Relaxed structures from a DFT study of C on O's site in PbTiO3 (P4mm)

They can include metastable forms and reference structures, such as a clean host or a free molecule. Learned potentials proposed many of the starting structures, and made any amorphous part.

A periodic cell (CO35Pb12Ti12, charge -1, atomic moments summing to 0.6 μB), relaxed in r2SCAN:
60
Lattice="7.6846 -3.8423 4.4826 3.8423 7.6846 -4.4826 -3.8423 7.6846 4.4826" pbc="T T T"
O 3.857 5.703 -2.761
Ti 5.762 5.687 -2.22
O 1.933 1.953 -0.651
O 1.927 5.76 -0.618
O 1.929 9.607 -0.627
O 5.767 5.629 -0.432
Pb 3.885 7.695 0.047
Pb 0.125 -0.009 0.137
Pb 0.022 3.846 0.079
Pb 3.835 3.839 0.114
Pb 7.689 3.824 0.098
Pb 0.005 7.695 0.072
Pb 7.646 7.678 0.052
Pb 0.015 11.526 0.064
Pb 3.832 11.535 0.109
O 1.907 3.904 1.633
O -0.002 5.781 1.638
O 1.922 7.689 1.649
O 5.771 7.682 1.627
O -0.004 9.599 1.64
O 1.911 11.468 1.631
O 5.723 0.003 1.696
O 7.683 1.903 1.674
O 0.017 1.965 1.713
O 5.774 3.824 1.712
O 9.644 3.832 1.67
O 7.7 5.749 1.661
O 3.841 5.768 1.679
O 3.842 9.597 1.679
O 3.829 1.967 1.759
C 1.911 -0.003 1.866
Ti 9.618 1.918 2.108
Ti 1.917 5.786 2.123
Ti 5.764 5.756 2.086
Ti 9.615 5.763 2.096
Ti 1.922 9.593 2.129
Ti 5.767 9.616 2.095
Ti 5.755 1.911 2.151
Ti 1.915 1.993 2.253
O -1.913 5.743 3.824
O 5.791 -1.903 3.917
O 5.784 1.912 3.911
O 1.921 5.746 3.884
O 5.772 5.79 3.852
O 1.932 9.63 3.891
O 5.774 9.577 3.858
O 1.913 2.058 4.041
Pb 3.81 3.865 4.57
Pb -0.147 7.68 4.634
Pb 3.813 7.695 4.562
O 5.761 0 6.126
O 3.843 1.919 6.13
O 5.753 3.854 6.123
O 3.828 5.787 6.14
O 5.757 7.686 6.11
O 1.925 3.862 6.195
O -0.012 5.717 6.243
Ti 5.761 1.914 6.548
Ti 1.918 5.775 6.642
Ti 5.764 5.772 6.557

A periodic cell (CO35Pb12Ti12, charge +1, atomic moments summing to 0.6 μB), relaxed in r2SCAN:
60
Lattice="7.6846 -3.8423 4.4826 3.8423 7.6846 -4.4826 -3.8423 7.6846 4.4826" pbc="T T T"
Pb 3.826 7.651 -4.353
O 3.843 5.676 -2.718
Ti 5.773 5.663 -2.272
O 1.897 5.83 -0.56
O 1.972 9.617 -0.586
O 1.908 1.957 -0.478
O 5.812 5.688 -0.504
Pb 3.962 3.993 0.048
Pb 7.716 3.858 0.134
Pb -0.025 7.734 0.106
Pb 3.782 7.676 0.113
Pb 7.722 7.656 0.127
Pb -0.015 11.509 0.124
Pb 3.824 11.533 0.102
Ti 1.907 2.113 1.53
O -0.031 2.048 1.575
O 3.871 2.048 1.574
O 1.901 3.984 1.642
O 1.952 11.457 1.612
O 5.72 0.011 1.721
O 7.678 1.929 1.718
O 5.788 3.893 1.69
O 9.665 3.856 1.715
O -0.035 5.832 1.699
O 3.849 5.805 1.71
O 7.715 5.777 1.723
O 1.906 7.719 1.696
O 5.795 7.716 1.689
O 3.888 9.588 1.693
O -0.024 9.613 1.753
C 1.921 0.039 1.952
Ti 5.736 1.973 2.111
Ti 5.775 5.805 2.149
Ti 9.633 5.793 2.139
Ti 9.602 1.94 2.166
Ti 1.906 5.831 2.161
Ti 1.953 9.602 2.161
Ti 5.781 9.607 2.241
O 1.925 0.876 2.998
O 5.747 -1.924 3.903
O 5.739 1.981 3.881
O -1.916 5.773 3.948
O 1.903 5.811 3.926
O 5.749 5.771 3.917
O 1.975 9.641 3.918
O 5.793 9.595 4
Pb 7.534 0.196 4.503
Pb 3.885 3.899 4.612
Pb 0.042 7.643 4.596
Pb 3.831 7.701 4.623
O 5.752 0.059 6.188
O 3.823 1.945 6.181
O 1.929 3.811 6.179
O 5.713 3.886 6.187
O 0.008 5.685 6.16
O 3.841 5.761 6.183
O 5.73 7.671 6.229
Ti 1.917 5.747 6.63
Ti 5.739 1.954 6.668
Ti 5.769 5.799 6.682

A periodic cell (CO35Pb12Ti12, charge +3, atomic moments summing to 0.7 μB), relaxed in r2SCAN:
60
Lattice="7.6846 -3.8423 4.4826 3.8423 7.6846 -4.4826 -3.8423 7.6846 4.4826" pbc="T T T"
O 3.908 5.825 -2.765
Ti 5.779 5.599 -2.357
O 5.805 5.665 -0.586
O 1.927 5.829 -0.566
O 2.004 9.594 -0.572
O 1.911 1.97 -0.512
Pb 4.012 4.035 0.008
Pb -0.031 7.723 0.084
Pb -0.019 11.5 0.084
Pb 3.837 11.523 0.074
Pb 7.686 3.869 0.152
Pb 3.729 7.641 0.183
Pb 7.769 7.608 0.235
Ti 1.903 2.207 1.367
O 0.032 1.935 1.58
O 3.806 1.962 1.566
O 1.947 11.457 1.641
O 5.737 0.015 1.676
O 7.679 1.925 1.749
O 5.746 3.88 1.699
O 9.643 3.86 1.682
O 1.886 3.965 1.663
O -0.029 5.821 1.699
O 3.84 5.784 1.743
O 1.895 7.706 1.724
O -0.012 9.602 1.729
O 3.873 9.586 1.719
O 7.706 5.755 1.782
O 5.786 7.696 1.768
Ti 5.704 1.959 2.091
C 1.94 0.123 2.213
Ti 9.6 1.958 2.157
Ti 1.902 5.829 2.168
Ti 5.768 5.794 2.223
Ti 9.661 5.767 2.157
Ti 1.949 9.587 2.17
Ti 5.763 9.601 2.243
O 1.946 0.94 3.105
O 5.755 -1.926 3.883
O 5.718 1.941 3.866
O 1.871 5.83 3.934
O 1.934 9.61 3.932
O -1.895 5.767 3.971
O 5.76 5.754 3.992
O 5.809 9.645 4.006
Pb 7.479 0.241 4.435
Pb 0.171 7.632 4.442
Pb 7.511 11.481 4.455
Pb 3.881 3.868 4.617
Pb 3.856 7.719 4.627
O -0.036 5.803 6.125
O 5.791 0.029 6.208
O 3.822 1.939 6.22
O 1.902 3.834 6.186
O 5.714 3.879 6.204
O 3.847 5.778 6.179
O 5.796 7.701 6.21
Ti 1.915 5.766 6.604
Ti 5.78 5.801 6.617
Ti 5.752 1.952 6.694

A periodic cell (CO68Pb23Ti23, charge -2), relaxed in r2SCAN:
115
Lattice="-11.5269 3.8423 0 0 -11.5269 4.4826 -3.8423 7.6846 8.9651" pbc="T T T"
Pb -11.376 3.84 0.246
O -9.6 -0.07 1.636
O -3.824 -1.941 1.684
O -5.707 -0.031 1.687
O -3.839 1.916 1.702
O -1.882 -0.006 1.764
O -11.547 1.784 1.757
O -7.655 1.783 1.754
C -9.604 3.84 1.831
Ti -9.601 -1.922 2.135
Ti -5.745 -1.928 2.14
Ti -1.905 -1.943 2.164
Ti -9.597 1.916 2.25
Ti -5.766 1.902 2.158
Ti -1.914 1.933 2.169
O -1.952 -5.771 3.914
O -9.604 -5.704 3.881
O -5.738 -5.722 3.916
O -9.604 -1.898 3.897
O -5.736 -1.923 3.898
O -1.924 -1.949 3.925
O -5.752 1.891 3.92
O -1.927 1.932 3.93
O -9.6 1.848 4.053
O -9.602 5.826 4.058
Pb -3.883 -7.685 4.631
Pb -11.527 -3.842 4.626
Pb -7.698 -3.84 4.615
Pb -3.851 -3.843 4.606
Pb -11.526 -0.003 4.608
Pb -7.689 -0.002 4.595
Pb -3.832 -0.004 4.593
Pb -11.472 3.843 4.551
Pb -7.73 3.844 4.552
Pb -3.856 3.839 4.602
Pb -7.833 -7.689 4.728
O -9.606 -3.781 6.131
O -1.974 -7.661 6.199
O -3.86 -5.753 6.189
O -11.554 -5.634 6.244
O -7.66 -5.631 6.239
O -5.721 -3.815 6.187
O -1.942 -3.841 6.189
O -11.547 -1.913 6.203
O -7.672 -1.911 6.19
O -3.832 -1.898 6.177
O -9.606 -0.017 6.18
O -5.744 0.001 6.168
O -11.534 1.907 6.182
O -7.673 1.905 6.177
O -3.839 1.915 6.167
O -13.446 3.838 6.175
O -9.6 3.838 6.156
O -5.749 3.838 6.181
O -11.526 5.77 6.182
O -7.671 5.77 6.184
O -13.457 7.679 6.161
O -5.803 -7.685 6.253
Ti -1.937 -5.759 6.649
Ti -9.606 -1.929 6.634
Ti -5.756 -1.912 6.63
Ti -1.916 -1.918 6.629
Ti -9.604 1.907 6.586
Ti -5.764 1.922 6.62
Ti -13.44 5.749 6.612
Ti -9.595 5.769 6.596
Ti -5.762 5.756 6.647
Ti -9.605 -5.766 6.737
Ti -5.778 -5.746 6.657
O -5.761 -5.736 8.417
O -13.465 -1.911 8.41
O -9.603 -1.942 8.399
O -5.755 -1.913 8.389
O -13.447 1.923 8.391
O -9.607 1.909 8.351
O -5.773 1.9 8.379
O -13.448 5.738 8.37
O -9.582 5.742 8.359
O -5.789 5.709 8.399
O -13.45 9.552 8.359
Pb -11.509 -3.851 9.09
Pb -7.684 -3.845 9.096
Pb -3.858 -3.84 9.1
Pb -11.517 -0.003 9.087
Pb -7.691 -0.007 9.081
Pb -3.853 0.007 9.079
Pb -11.509 3.846 9.064
Pb -7.672 3.833 9.066
Pb -3.829 3.839 9.096
Pb -11.523 7.682 9.086
Pb -7.635 7.679 9.094
O -3.844 -5.763 10.649
O -11.521 1.928 10.64
O -13.44 3.839 10.619
O -9.586 3.83 10.642
O -9.599 -3.826 10.679
O -5.763 -3.836 10.685
O -11.523 -1.921 10.658
O -7.685 -1.912 10.672
O -3.846 -1.906 10.657
O -13.447 0.005 10.657
O -9.607 -0.001 10.661
O -5.774 -0.008 10.65
O -7.697 1.89 10.652
O -3.855 1.898 10.67
O -5.804 3.805 10.664
O -11.504 5.745 10.654
Ti -13.446 -1.931 11.09
Ti -9.605 -1.918 11.143
Ti -5.764 -1.918 11.142
Ti -13.447 1.934 11.096
Ti -9.609 1.921 11.132
Ti -5.776 1.909 11.122
O -9.571 -1.954 12.894
O -5.797 -1.872 12.892

A periodic cell (CO68Pb23Ti23), relaxed in r2SCAN:
115
Lattice="-11.5269 3.8423 0 0 -11.5269 4.4826 -3.8423 7.6846 8.9651" pbc="T T T"
Pb -11.494 3.785 0.197
O -9.594 -0.083 1.594
O -3.816 -1.945 1.666
O -5.69 -0.029 1.674
O -1.86 -0.006 1.727
O -11.563 1.764 1.714
O -7.623 1.767 1.719
O -3.83 1.923 1.673
C -9.598 3.86 1.888
Ti -1.913 -1.951 2.145
Ti -9.594 -1.922 2.135
Ti -5.727 -1.922 2.11
Ti -1.906 1.956 2.104
Ti -9.594 1.846 2.193
Ti -5.743 1.891 2.152
O -9.599 4.73 3.018
O -1.947 -5.766 3.881
O -5.704 -5.733 3.902
O -9.597 -1.854 3.889
O -5.72 -1.913 3.879
O -1.926 -1.946 3.909
O -5.729 1.895 3.916
O -1.892 1.966 3.868
O -9.596 -5.745 3.999
O -9.59 1.84 3.961
Pb -11.657 -3.696 4.51
Pb -7.543 -3.695 4.515
Pb -3.886 -7.675 4.588
Pb -3.811 -3.824 4.577
Pb -11.525 0.027 4.583
Pb -7.666 0.021 4.583
Pb -3.83 0.005 4.581
Pb -11.562 3.802 4.551
Pb -7.63 3.793 4.556
Pb -3.826 3.843 4.591
Pb -7.699 -7.741 4.685
O -11.585 -5.604 6.046
Ti -9.6 -5.621 6.043
O -1.97 -7.633 6.141
O -7.612 -5.606 6.052
O -5.711 -3.785 6.146
O -9.598 -3.718 6.099
O -9.594 3.861 6.115
O -11.49 5.752 6.123
O -7.699 5.751 6.126
O -5.803 -7.691 6.212
O -3.851 -5.74 6.167
O -1.935 -3.827 6.187
O -11.546 -1.889 6.165
O -7.654 -1.882 6.178
O -3.821 -1.885 6.184
O -9.6 0.023 6.159
O -5.725 0.011 6.175
O -11.527 1.925 6.166
O -7.661 1.922 6.173
O -3.813 1.934 6.164
O -13.436 3.845 6.162
O -5.738 3.84 6.167
O -13.418 7.692 6.165
Ti -5.764 -5.727 6.595
Ti -1.937 -5.739 6.633
Ti -9.602 -1.871 6.614
Ti -5.735 -1.9 6.641
Ti -1.917 -1.915 6.638
Ti -9.6 1.937 6.589
Ti -5.738 1.916 6.626
Ti -13.421 5.748 6.606
Ti -5.767 5.749 6.613
Ti -9.592 5.747 6.668
O -9.618 1.926 8.349
O -5.769 -5.722 8.358
O -13.437 -1.929 8.397
O -9.614 -1.898 8.377
O -5.75 -1.944 8.405
O -13.438 1.925 8.399
O -5.748 1.898 8.384
O -13.419 5.714 8.359
O -9.587 5.737 8.421
O -5.792 5.727 8.362
O -13.437 9.608 8.416
Pb -11.574 -3.8 9.083
Pb -7.626 -3.814 9.068
Pb -3.828 -3.849 9.092
Pb -11.518 0.009 9.086
Pb -7.697 0.001 9.05
Pb -3.827 -0.01 9.081
Pb -11.522 3.82 9.088
Pb -7.675 3.823 9.058
Pb -3.838 3.812 9.066
Pb -11.507 7.662 9.073
Pb -7.643 7.692 9.071
O -9.599 -3.884 10.604
O -5.778 -3.849 10.625
O -11.529 -1.943 10.635
O -7.681 -1.947 10.598
O -5.766 -0.018 10.639
O -7.693 1.88 10.625
O -5.806 3.801 10.637
O -3.829 -5.761 10.664
O -3.818 -1.93 10.693
O -13.431 0.009 10.697
O -9.605 -0.018 10.651
O -11.535 1.919 10.688
O -3.847 1.889 10.657
O -13.439 3.814 10.681
O -9.584 3.822 10.652
O -11.5 5.738 10.662
Ti -13.446 -1.91 11.136
Ti -9.596 -1.944 11.077
Ti -5.758 -1.919 11.099
Ti -9.595 1.91 11.118
Ti -5.778 1.915 11.079
Ti -13.439 1.921 11.161
O -9.562 -1.983 12.829
O -5.82 -1.892 12.848

A periodic cell (CO68Pb23Ti23, charge +2), relaxed in r2SCAN:
115
Lattice="-11.5269 3.8423 0 0 -11.5269 4.4826 -3.8423 7.6846 8.9651" pbc="T T T"
O -9.606 -0.088 1.618
O -1.893 0.003 1.638
O -3.827 -1.9 1.68
O -5.79 0.021 1.679
O -3.85 1.923 1.676
O -11.477 1.964 1.722
O -7.729 1.957 1.716
C -9.603 3.862 1.998
Ti -9.601 -1.961 2.14
Ti -5.75 -1.908 2.104
Ti -1.909 -1.907 2.133
Ti -5.768 1.928 2.142
Ti -1.908 1.927 2.087
Ti -9.603 1.738 2.251
O -9.597 4.667 2.975
O -1.896 1.916 3.845
O -9.607 -5.772 3.945
O -5.747 -5.784 3.872
O -1.928 -5.759 3.867
O -9.608 -1.886 3.895
O -5.748 -1.911 3.874
O -1.923 -1.903 3.892
O -5.761 1.933 3.901
O -9.599 1.797 4.01
Pb -7.559 -7.765 4.45
Pb -11.677 -3.672 4.472
Pb -7.527 -3.679 4.481
Pb -3.853 -7.675 4.564
Pb -3.816 -3.832 4.584
Pb -11.541 0.01 4.62
Pb -7.667 0.01 4.624
Pb -3.849 -0.002 4.591
Pb -11.617 3.765 4.649
Pb -3.835 3.825 4.573
Pb -7.599 3.76 4.654
Ti -9.61 -5.587 5.915
O -11.53 -5.712 6.038
O -7.678 -5.72 6.022
O -5.787 -7.694 6.115
O -1.933 -7.67 6.125
O -5.757 -3.823 6.138
O -9.598 -3.736 6.097
O -13.426 7.672 6.136
O -3.856 -5.768 6.154
O -1.947 -3.843 6.2
O -11.55 -1.905 6.169
O -7.666 -1.895 6.178
O -3.843 -1.92 6.191
O -9.608 0.015 6.202
O -5.731 0.004 6.209
O -11.546 1.912 6.218
O -7.66 1.911 6.225
O -3.826 1.93 6.174
O -13.463 3.83 6.193
O -5.745 3.835 6.199
O -9.602 3.852 6.186
O -11.503 5.744 6.159
O -7.706 5.75 6.162
Ti -5.786 -5.759 6.57
Ti -1.945 -5.763 6.635
Ti -9.609 -1.874 6.628
Ti -9.605 1.933 6.638
Ti -13.437 5.751 6.622
Ti -5.775 5.758 6.603
Ti -5.753 -1.915 6.652
Ti -1.944 -1.936 6.673
Ti -5.731 1.909 6.666
Ti -9.607 5.747 6.696
O -5.801 -5.774 8.329
O -13.443 9.604 8.347
O -13.446 -1.961 8.395
O -5.774 -1.959 8.414
O -9.61 -1.921 8.39
O -13.466 1.91 8.432
O -9.61 1.929 8.398
O -5.723 1.923 8.426
O -13.44 5.752 8.375
O -5.732 5.805 8.367
O -9.613 5.767 8.453
Pb -3.959 7.61 8.937
Pb -3.843 -3.86 9.049
Pb -11.519 0.003 9.049
Pb -3.83 3.813 9.043
Pb -11.575 -3.823 9.068
Pb -7.646 -3.821 9.066
Pb -7.692 0.005 9.053
Pb -3.84 -0.011 9.067
Pb -11.523 3.827 9.079
Pb -7.679 3.847 9.074
Pb -11.538 7.661 9.051
Pb -7.704 7.708 9.063
O -3.851 -5.764 10.637
O -9.611 -3.89 10.619
O -5.777 -3.857 10.607
O -7.689 -1.956 10.607
O -11.528 -1.942 10.601
O -9.602 -0.014 10.639
O -7.677 1.927 10.623
O -3.843 1.892 10.649
O -5.735 3.864 10.639
O -3.833 -1.946 10.668
O -13.441 0 10.653
O -5.771 -0.01 10.653
O -11.536 1.91 10.667
O -13.452 3.808 10.664
O -9.594 3.84 10.657
O -11.519 5.736 10.66
Ti -9.607 -1.948 11.045
Ti -13.457 -1.925 11.077
Ti -5.764 -1.921 11.072
Ti -13.447 1.906 11.099
Ti -9.595 1.917 11.078
Ti -5.764 1.936 11.062
O -5.779 -1.954 12.832
O -9.644 -1.922 12.813

A periodic cell (CO68Pb23Ti23, charge +4), relaxed in r2SCAN:
115
Lattice="-11.5269 3.8423 0 0 -11.5269 4.4826 -3.8423 7.6846 8.9651" pbc="T T T"
Ti -9.608 1.766 1.503
O -11.511 1.946 1.561
O -7.666 1.948 1.557
O -3.828 -1.921 1.707
O -9.599 -0.022 1.697
O -5.765 0.009 1.682
O -1.911 0.012 1.661
O -3.831 1.931 1.697
Ti -9.6 -1.969 2.146
Ti -5.736 -1.908 2.132
Ti -1.903 -1.911 2.106
Ti -5.761 1.933 2.128
Ti -1.911 1.932 2.126
C -9.603 3.786 2.59
O -9.594 4.907 3.229
O -9.595 2.704 3.307
O -5.723 -5.789 3.888
O -1.883 -5.725 3.888
O -9.611 -1.908 3.898
O -5.772 -1.886 3.906
O -1.885 -1.913 3.868
O -5.773 1.932 3.892
O -1.9 1.934 3.888
O -9.602 -5.816 4.036
Pb -7.423 -7.682 4.41
Pb -11.675 -3.671 4.47
Pb -7.497 -3.697 4.466
Pb -3.806 -7.673 4.583
Pb -3.793 -3.823 4.594
Pb -11.568 0.024 4.613
Pb -7.638 0.007 4.609
Pb -3.844 0.002 4.606
Pb -3.801 3.827 4.61
Pb -11.703 3.846 4.715
Pb -7.501 3.834 4.697
O -11.514 -5.777 6.049
O -7.68 -5.786 6.033
Ti -9.601 -5.571 5.978
O -5.743 -7.68 6.121
O -5.778 -3.83 6.145
O -11.522 -1.887 6.125
O -7.676 -1.883 6.134
O -1.89 -7.667 6.156
O -3.826 -5.744 6.185
O -9.595 -3.798 6.163
O -1.898 -3.832 6.182
O -3.836 -1.929 6.216
O -5.761 0.001 6.175
O -9.601 0.072 6.17
O -11.519 1.941 6.241
O -7.682 1.932 6.233
O -3.835 1.93 6.21
O -9.6 3.849 6.24
O -11.522 5.766 6.234
O -7.688 5.756 6.192
O -13.44 7.702 6.224
O -13.484 3.84 6.266
O -5.711 3.842 6.259
Ti -5.763 -5.757 6.589
Ti -1.924 -5.759 6.649
Ti -5.746 -1.928 6.648
Ti -9.601 -1.824 6.596
Ti -5.768 5.772 6.644
Ti -1.927 -1.936 6.708
Ti -5.753 1.894 6.666
Ti -9.607 1.968 6.741
Ti -9.598 5.732 6.705
Ti -13.455 5.765 6.697
O -5.779 -5.771 8.35
O -13.414 -1.954 8.409
O -5.775 -1.962 8.409
O -9.615 -1.875 8.352
O -5.729 1.894 8.431
O -13.462 5.752 8.45
O -5.776 5.813 8.401
O -13.451 1.883 8.463
O -9.617 1.925 8.498
O -9.602 5.772 8.469
O -13.43 9.645 8.516
Pb -4.079 7.715 8.908
Pb -3.987 3.694 8.964
Pb -11.375 7.561 8.995
Pb -3.833 -3.875 9.085
Pb -11.576 -3.813 9.11
Pb -7.644 -3.83 9.064
Pb -11.521 -0.013 9.095
Pb -7.684 -0.007 9.063
Pb -3.825 -0.045 9.092
Pb -11.537 3.805 9.122
Pb -7.706 3.857 9.096
Pb -7.695 7.718 9.071
O -9.605 -3.893 10.63
O -5.765 -3.858 10.624
O -7.68 -1.959 10.595
O -3.835 1.903 10.647
O -5.741 3.842 10.623
O -3.809 -5.752 10.717
O -3.816 -1.966 10.71
O -11.54 -1.95 10.673
O -13.424 -0.023 10.742
O -9.603 -0.023 10.67
O -5.754 -0.013 10.682
O -11.543 1.904 10.727
O -7.67 1.919 10.655
O -13.451 3.792 10.735
O -9.606 3.843 10.694
O -11.521 5.755 10.667
Ti -9.584 -1.955 11.062
Ti -5.765 -1.918 11.073
Ti -9.577 1.915 11.085
Ti -5.764 1.93 11.081
Ti -13.449 -1.918 11.171
Ti -13.438 1.89 11.168
O -5.79 -1.96 12.839
O -9.571 -1.932 12.825

A periodic cell (CO68Pb23Ti23, charge -1, atomic moments summing to 0.6 μB), relaxed in r2SCAN:
115
Lattice="-11.5269 3.8423 0 0 -11.5269 4.4826 -3.8423 7.6846 8.9651" pbc="T T T"
Pb -11.397 3.844 0.172
O -9.606 -0.063 1.646
O -3.832 -1.921 1.691
O -5.75 -0.007 1.693
O -1.889 -0.003 1.72
O -3.842 1.918 1.704
O -11.518 1.864 1.763
O -7.692 1.863 1.764
C -9.606 3.841 1.84
Ti -9.605 -1.937 2.137
Ti -5.755 -1.923 2.141
Ti -1.911 -1.926 2.159
Ti -5.77 1.92 2.156
Ti -1.916 1.919 2.164
Ti -9.602 1.849 2.278
O -1.934 -5.774 3.918
O -9.602 -5.721 3.856
O -5.772 -5.748 3.914
O -9.604 -1.917 3.899
O -5.756 -1.929 3.9
O -1.926 -1.928 3.918
O -5.76 1.914 3.916
O -1.925 1.912 3.923
O -9.606 1.806 4.067
O -9.605 5.873 4.069
Pb -7.828 -7.685 4.649
Pb -3.874 -7.685 4.618
Pb -11.522 -3.839 4.619
Pb -7.698 -3.841 4.612
Pb -3.853 -3.848 4.608
Pb -11.534 -0.009 4.616
Pb -7.684 -0.006 4.606
Pb -3.838 -0.004 4.599
Pb -11.488 3.844 4.574
Pb -7.713 3.845 4.582
Pb -3.857 3.837 4.598
O -9.607 -3.784 6.139
O -5.797 -7.685 6.21
O -1.938 -7.682 6.194
O -3.856 -5.77 6.187
O -5.754 -3.838 6.188
O -1.94 -3.847 6.191
O -11.541 -1.916 6.204
O -7.677 -1.915 6.189
O -3.844 -1.919 6.176
O -9.607 -0.013 6.201
O -5.753 -0.001 6.182
O -11.537 1.912 6.19
O -7.674 1.914 6.183
O -3.845 1.918 6.172
O -13.448 3.838 6.173
O -9.603 3.842 6.163
O -5.763 3.841 6.185
O -11.531 5.768 6.189
O -7.673 5.771 6.196
O -13.456 7.678 6.161
O -11.52 -5.708 6.25
O -7.694 -5.711 6.25
Ti -1.934 -5.768 6.647
Ti -9.605 -1.913 6.646
Ti -5.762 -1.918 6.636
Ti -1.924 -1.919 6.632
Ti -9.603 1.914 6.604
Ti -5.763 1.922 6.632
Ti -13.449 5.755 6.622
Ti -9.601 5.776 6.612
Ti -5.759 5.764 6.647
Ti -5.778 -5.764 6.65
Ti -9.606 -5.696 6.762
O -13.45 9.571 8.342
O -5.767 -5.761 8.408
O -13.462 -1.917 8.405
O -9.598 -1.934 8.408
O -5.764 -1.914 8.394
O -13.453 1.922 8.391
O -9.6 1.922 8.366
O -5.766 1.916 8.392
O -5.754 5.745 8.403
O -13.453 5.752 8.378
O -9.599 5.756 8.374
Pb -11.515 -3.838 9.091
Pb -7.684 -3.826 9.11
Pb -3.857 -3.838 9.085
Pb -11.513 0.006 9.079
Pb -7.692 0.003 9.095
Pb -3.855 0.003 9.072
Pb -11.509 3.844 9.059
Pb -7.681 3.838 9.079
Pb -3.833 3.837 9.09
Pb -11.532 7.677 9.084
Pb -7.657 7.684 9.091
O -3.849 -5.763 10.643
O -3.85 -1.909 10.649
O -13.45 0.005 10.642
O -11.519 1.929 10.637
O -13.444 3.842 10.619
O -9.606 -3.821 10.7
O -5.76 -3.835 10.683
O -11.524 -1.913 10.656
O -7.683 -1.908 10.692
O -9.606 0.007 10.663
O -5.769 -0.001 10.664
O -7.689 1.916 10.665
O -3.853 1.903 10.666
O -9.595 3.84 10.653
O -5.773 3.831 10.668
O -11.515 5.747 10.655
Ti -13.452 -1.927 11.073
Ti -9.609 -1.908 11.14
Ti -5.759 -1.916 11.14
Ti -13.448 1.931 11.069
Ti -9.61 1.924 11.124
Ti -5.771 1.916 11.124
O -9.613 -1.92 12.897
O -5.756 -1.902 12.896

A periodic cell (CO68Pb23Ti23, charge +1, atomic moments summing to 0.6 μB), relaxed in r2SCAN:
115
Lattice="-11.5269 3.8423 0 0 -11.5269 4.4826 -3.8423 7.6846 8.9651" pbc="T T T"
Pb -0.024 -0.064 0.096
O -9.598 -0.085 1.601
O -3.82 -1.92 1.67
O -5.735 -0.005 1.674
O -1.867 0 1.68
O -11.522 1.847 1.712
O -7.673 1.845 1.715
O -3.838 1.924 1.673
C -9.599 3.854 1.915
Ti -9.597 -1.941 2.139
Ti -5.737 -1.913 2.107
Ti -1.91 -1.928 2.135
Ti -5.754 1.909 2.144
Ti -1.905 1.946 2.092
Ti -9.599 1.778 2.22
O -9.598 4.69 2.973
O -5.728 -5.758 3.893
O -1.938 -5.757 3.876
O -9.602 -1.867 3.892
O -5.731 -1.908 3.877
O -1.923 -1.924 3.896
O -5.743 1.915 3.905
O -1.891 1.945 3.852
O -9.6 -5.747 3.975
O -9.596 1.815 3.979
Pb -11.668 -3.682 4.492
Pb -7.533 -3.682 4.498
Pb -7.648 -7.751 4.584
Pb -3.874 -7.671 4.575
Pb -3.812 -3.822 4.58
Pb -11.535 0.02 4.602
Pb -7.663 0.018 4.604
Pb -3.837 0.006 4.585
Pb -11.582 3.791 4.592
Pb -7.615 3.785 4.6
Pb -3.831 3.837 4.579
O -7.644 -5.651 6.033
O -11.557 -5.645 6.035
Ti -9.603 -5.595 5.988
O -1.953 -7.646 6.131
O -5.731 -3.799 6.141
O -9.597 -3.72 6.104
O -9.596 3.858 6.144
O -11.493 5.75 6.135
O -7.7 5.753 6.143
O -13.42 7.685 6.144
O -5.801 -7.691 6.163
O -3.854 -5.752 6.16
O -1.941 -3.83 6.193
O -11.547 -1.892 6.169
O -7.658 -1.884 6.18
O -3.83 -1.897 6.186
O -9.602 0.022 6.179
O -5.726 0.011 6.19
O -11.534 1.922 6.188
O -7.66 1.92 6.195
O -3.818 1.936 6.166
O -13.445 3.842 6.171
O -5.74 3.841 6.181
Ti -5.774 -5.738 6.58
Ti -1.94 -5.746 6.632
Ti -9.604 -1.867 6.623
Ti -5.742 -1.903 6.647
Ti -9.601 1.938 6.613
Ti -5.734 1.916 6.644
Ti -13.426 5.752 6.609
Ti -5.767 5.757 6.609
Ti -1.927 -1.918 6.652
Ti -9.597 5.75 6.68
O -5.786 -5.743 8.341
O -13.441 -1.94 8.395
O -9.611 -1.902 8.386
O -5.759 -1.948 8.409
O -13.45 1.925 8.412
O -9.613 1.932 8.373
O -5.736 1.912 8.403
O -13.426 5.734 8.361
O -9.598 5.752 8.435
O -5.756 5.772 8.365
O -13.439 9.604 8.376
Pb -11.571 -3.808 9.072
Pb -7.634 -3.812 9.07
Pb -3.833 -3.848 9.07
Pb -11.517 0.012 9.068
Pb -7.693 0.005 9.055
Pb -3.834 -0.007 9.074
Pb -11.521 3.827 9.084
Pb -7.677 3.835 9.067
Pb -3.837 3.814 9.051
Pb -11.517 7.663 9.06
Pb -7.668 7.701 9.065
O -3.838 -5.76 10.646
O -9.604 -3.883 10.616
O -5.776 -3.849 10.615
O -11.527 -1.939 10.614
O -7.684 -1.947 10.608
O -9.604 -0.012 10.646
O -5.767 -0.012 10.649
O -7.686 1.904 10.627
O -5.774 3.832 10.636
O -3.824 -1.934 10.682
O -13.434 0.009 10.678
O -11.535 1.919 10.68
O -3.844 1.895 10.653
O -13.445 3.816 10.671
O -9.587 3.833 10.657
O -11.508 5.74 10.661
Ti -13.449 -1.915 11.1
Ti -9.602 -1.941 11.066
Ti -5.759 -1.918 11.089
Ti -13.442 1.919 11.133
Ti -9.596 1.915 11.104
Ti -5.771 1.928 11.072
O -9.607 -1.948 12.825
O -5.794 -1.923 12.843
